Relaxed structures: PbTiO3

In PbTiO3, a fraction x of the Ti atoms was replaced by Hf. Every composition used one cell of 10 atoms with 2 of these sites, and the atoms and the lattice relaxed.

PbTiO3 (P4mm), relaxed in PBE (VASP):
{"group": "P4mm", "cell": {"a": 3.842, "c": 4.759}, "sites": [["O", "1a", 0, 0, 0.9643], ["O", "2c", 0, 0.5, 0.487], ["Pb", "1b", 0.5, 0.5, 0.1546], ["Ti", "1a", 0, 0, 0.5973]]}

Pb2HfTiO6 (I4mm), relaxed in PBE (VASP):
{"group": "I4mm", "cell": {"a": 5.709, "c": 8.401}, "sites": [["Hf", "2a", 0, 0, 0.2826], ["O", "2a", 0, 0, 0.0002], ["O", "2a", 0, 0, 0.5145], ["O", "8c", 0.2442, 0.2442, 0.7485], ["Pb", "4b", 0, 0.5, 0.0584], ["Ti", "2a", 0, 0, 0.782]]}

Pb2HfTiO6 (I4mm), relaxed in LDA (SIESTA):
{"group": "I4mm", "cell": {"a": 5.628, "c": 8.071}, "sites": [["Hf", "2a", 0, 0, 0.2776], ["O", "2a", 0, 0, 0.0078], ["O", "2a", 0, 0, 0.5211], ["O", "8c", 0.2436, 0.2436, 0.7537], ["Pb", "4b", 0, 0.5, 0.0457], ["Ti", "2a", 0, 0, 0.7776]]}

PbHfO3 (P4mm), relaxed in PBE (VASP):
{"group": "P4mm", "cell": {"a": 4.146, "c": 4.221}, "sites": [["Hf", "1a", 0, 0, 0.5526], ["O", "1a", 0, 0, 0.0259], ["O", "2c", 0, 0.5, 0.4948], ["Pb", "1b", 0.5, 0.5, 0.122]]}
